Relaxed structures: SrLa3Rh8

One point defect at a time was put into SrLa3Rh8: Rh vacancy (site 1 of 4); La vacancy (next to 4 La and 12 Rh); La vacancy (next to 1 La, 12 Rh and 3 Sr). The perfect cell has 36 atoms. Its lattice was held, and the atoms relaxed.

SrLa3Rh8 (R3m), relaxed in r2SCAN:
{"group": "R3m", "cell": {"a": 5.419, "c": 26.524}, "sites": [["La", "3a", 0, 0, 0.124], ["La", "3a", 0, 0, 0.5011], ["La", "3a", 0, 0, 0.627], ["Rh", "3a", 0, 0, 0.3129], ["Rh", "3a", 0, 0, 0.813], ["Rh", "9b", 0.0014, 0.5007, 0.0637], ["Rh", "9b", 0.1674, 0.3348, 0.8956], ["Sr", "3a", 0, 0, 0]]}

SrLa3Rh8 (R3m), relaxed in PBEsol:
{"group": "R3m", "cell": {"a": 5.369, "c": 26.275}, "sites": [["La", "3a", 0, 0, 0.1242], ["La", "3a", 0, 0, 0.5009], ["La", "3a", 0, 0, 0.6268], ["Rh", "3a", 0, 0, 0.3129], ["Rh", "3a", 0, 0, 0.813], ["Rh", "9b", 0.0012, 0.5006, 0.0637], ["Rh", "9b", 0.1673, 0.3347, 0.8957], ["Sr", "3a", 0, 0, 0.0001]]}

A neutral Rh vacancy (site 1 of 4) in SrLa3Rh8 (R3m), 36-atom cell, relaxed in r2SCAN:
35
Lattice="-2.7097 1.5644 8.8412 8.129 -4.6933 0 8.129 4.6933 0" pbc="T T T"
Sr 5.538 0.059 -0.001
Sr 10.709 0.075 0.027
Sr 8.137 4.561 -0.001
Rh 2.714 1.567 0.537
Rh 13.548 1.559 0.537
La 5.326 3.183 1.038
La 8.122 -1.681 1.088
La 2.808 -1.5 1.088
Rh 5.429 -1.572 2.766
Rh 10.829 -1.566 2.758
Rh 1.366 0.777 2.766
Rh 4.071 0.786 2.754
Rh 6.806 0.799 2.819
Rh 9.448 0.803 2.83
Rh 12.189 0.792 2.758
Rh 14.903 0.775 2.754
Rh 8.131 3.093 2.819
La 5.406 3.136 4.324
La 2.724 -1.557 4.416
La 8.13 -1.581 4.416
Rh 5.438 0.003 4.954
Rh 10.815 0.014 4.953
Rh 8.136 4.675 4.954
La 5.421 -3.117 5.547
La 2.7 1.557 5.547
La 8.135 1.561 5.599
Rh 4.082 3.901 7.04
Rh 5.42 1.589 7.06
Rh 6.753 3.898 7.06
Rh 1.364 -0.768 7.182
Rh 4.068 -0.8 7.16
Rh 6.766 -0.797 7.182
Rh 9.469 -0.769 7.173
Rh 0.017 1.57 7.16
Rh 10.82 1.571 7.173

A neutral Rh vacancy (site 1 of 4) in SrLa3Rh8 (R3m), 36-atom cell, relaxed in PBEsol:
35
Lattice="-2.6846 1.5499 8.7583 8.0538 -4.6498 0 8.0538 4.6498 0" pbc="T T T"
Sr 10.639 0.058 0.017
Rh 13.424 1.548 0.534
Rh 2.687 1.55 0.534
La 5.306 3.136 1.042
La 8.049 -1.631 1.08
La 2.752 -1.505 1.08
Rh 5.376 -1.557 2.74
Rh 10.731 -1.552 2.731
Rh 1.352 0.772 2.74
Rh 4.03 0.778 2.727
Rh 12.079 0.782 2.731
Rh 14.765 0.771 2.727
Rh 6.74 0.79 2.783
Rh 9.365 0.793 2.795
Rh 8.055 3.067 2.783
La 5.355 3.108 4.299
La 8.054 -1.567 4.375
La 2.7 -1.542 4.375
Rh 5.389 0.012 4.908
Rh 10.719 0.011 4.907
Rh 8.054 4.627 4.908
La 5.37 -3.088 5.489
La 2.675 1.543 5.489
La 8.061 1.546 5.534
Rh 5.37 1.574 7.009
Rh 4.044 3.865 6.988
Rh 6.691 3.862 7.009
Rh 1.35 -0.763 7.113
Rh 4.03 -0.789 7.091
Rh 6.705 -0.787 7.113
Rh 9.384 -0.764 7.106
Rh 0.014 1.554 7.091
Rh 10.723 1.555 7.106
Sr 2.777 1.597 8.752
Sr 5.375 6.096 8.752

A neutral La vacancy (next to 4 La and 12 Rh) in SrLa3Rh8 (R3m), 36-atom cell, relaxed in r2SCAN:
35
Lattice="-2.7097 1.5644 8.8412 8.129 -4.6933 0 8.129 4.6933 0" pbc="T T T"
Rh 2.707 1.568 0.525
Rh 13.544 1.565 0.525
Rh 8.132 1.563 0.56
La 8.126 -1.562 1.059
La 10.835 3.13 1.059
La 5.421 3.128 1.621
Rh 6.816 -3.872 2.739
Rh 10.791 -1.547 2.748
Rh 4.052 0.726 2.739
Rh 12.154 0.814 2.748
Rh 5.417 -1.595 2.759
Rh 6.78 0.734 2.758
Rh 1.38 0.799 2.759
Rh 9.459 0.796 2.776
Rh 8.174 3.147 2.758
La 2.713 -1.566 4.484
La 8.132 -1.566 4.484
Rh 5.415 -0.146 4.951
Rh 0.125 0.077 4.951
Rh 10.722 0.067 4.968
La 13.545 1.01 5.357
La 3.188 1.845 5.357
La 7.681 1.823 5.368
Rh 4.061 -0.82 7.13
Rh 6.758 -0.846 7.136
Rh 1.402 -0.737 7.136
Rh 0.031 1.586 7.13
Rh 9.455 -0.749 7.161
Rh 5.43 1.541 7.205
Rh 10.796 1.573 7.161
Rh 4.025 3.934 7.24
Rh 6.8 3.914 7.205
Sr 8.186 1.532 8.784
Sr 13.491 1.537 8.783
Sr 2.705 1.628 8.783

A neutral La vacancy (next to 4 La and 12 Rh) in SrLa3Rh8 (R3m), 36-atom cell, relaxed in PBEsol:
35
Lattice="-2.6846 1.5499 8.7583 8.0538 -4.6498 0 8.0538 4.6498 0" pbc="T T T"
Rh 13.418 1.545 0.522
Rh 2.686 1.557 0.522
Rh 8.054 1.55 0.554
La 2.682 -1.548 1.05
La 8.051 -1.548 1.05
La 5.37 3.099 1.556
Rh 6.748 -3.842 2.714
Rh 5.367 -1.58 2.733
Rh 10.699 -1.534 2.725
Rh 4.017 0.727 2.714
Rh 6.716 0.735 2.734
Rh 1.367 0.792 2.733
Rh 12.047 0.801 2.725
Rh 8.091 3.116 2.734
Rh 9.371 0.789 2.752
La 2.687 -1.55 4.424
La 8.055 -1.552 4.424
Rh 5.366 -0.136 4.905
Rh 0.116 0.071 4.905
Rh 10.627 0.064 4.922
La 13.418 1.047 5.323
La 3.118 1.806 5.323
La 7.651 1.783 5.335
Rh 4.025 -0.815 7.062
Rh 6.697 -0.836 7.068
Rh 1.388 -0.732 7.068
Rh 9.37 -0.741 7.099
Rh 5.378 1.529 7.132
Rh 0.034 1.571 7.062
Rh 10.696 1.556 7.099
Rh 6.734 3.878 7.132
Rh 3.99 3.896 7.173
Sr 8.096 1.525 8.711
Sr 13.377 1.525 8.708
Sr 2.684 1.602 8.708

A neutral La vacancy (next to 1 La, 12 Rh and 3 Sr) in SrLa3Rh8 (R3m), 36-atom cell, relaxed in r2SCAN:
35
Lattice="-2.7097 1.5644 8.8412 8.129 -4.6933 0 8.129 4.6933 0" pbc="T T T"
Sr 11.291 -0.261 0.158
Sr 5.42 0.567 0.18
Sr 7.638 4.408 0.18
Rh 8.314 1.457 0.537
Rh 5.424 -2.897 0.563
Rh 2.511 1.445 0.563
La 2.704 -1.561 0.984
La 8.123 -1.561 0.984
Rh 9.519 0.762 2.728
Rh 6.768 -3.831 2.837
Rh 10.776 -1.616 2.799
Rh 5.421 -1.515 2.759
Rh 3.992 0.748 2.837
Rh 1.313 0.756 2.759
Rh 6.844 0.752 2.827
Rh 12.207 0.862 2.799
Rh 8.19 3.083 2.827
La 5.409 3.135 3.821
La 8.141 -1.562 4.395
La 10.842 3.117 4.395
Rh 10.847 -0.005 4.91
Rh 5.427 0.009 4.984
Rh 8.124 4.682 4.984
La 13.569 1.506 5.613
La 2.77 1.576 5.613
La 8.057 1.606 5.611
Rh 9.441 -0.796 7.014
Rh 10.829 1.609 7.014
Rh 4.129 3.874 6.967
Rh 4.066 -0.755 7.198
Rh 6.739 -0.831 7.19
Rh 1.379 -0.727 7.19
Rh -0.023 1.55 7.198
Rh 5.455 1.565 7.151
Rh 6.792 3.88 7.151

A neutral La vacancy (next to 1 La, 12 Rh and 3 Sr) in SrLa3Rh8 (R3m), 36-atom cell, relaxed in PBEsol:
35
Lattice="-2.6846 1.5499 8.7583 8.0538 -4.6498 0 8.0538 4.6498 0" pbc="T T T"
Sr 11.148 -0.237 0.137
Sr 5.373 0.52 0.16
Sr 7.605 4.386 0.16
Rh 8.23 1.448 0.53
Rh 5.373 -2.887 0.555
Rh 2.502 1.44 0.555
La 2.681 -1.545 0.998
La 8.048 -1.549 0.998
Rh 5.371 -1.505 2.732
Rh 1.304 0.751 2.732
Rh 9.429 0.756 2.7
Rh 6.704 -3.806 2.804
Rh 10.686 -1.595 2.766
Rh 3.963 0.747 2.804
Rh 6.774 0.75 2.792
Rh 12.094 0.843 2.766
Rh 8.106 3.058 2.792
La 5.362 3.104 3.854
La 8.063 -1.549 4.358
La 10.742 3.092 4.358
Rh 5.377 0.015 4.935
Rh 10.748 -0.005 4.868
Rh 8.045 4.635 4.935
La 13.438 1.508 5.544
La 2.728 1.558 5.544
La 8.001 1.58 5.54
Rh 4.087 3.84 6.91
Rh 9.357 -0.788 6.964
Rh 10.73 1.59 6.964
Rh 6.677 -0.82 7.125
Rh 1.364 -0.722 7.125
Rh 4.029 -0.747 7.131
Rh -0.023 1.534 7.131
Rh 5.402 1.552 7.081
Rh 6.726 3.846 7.081
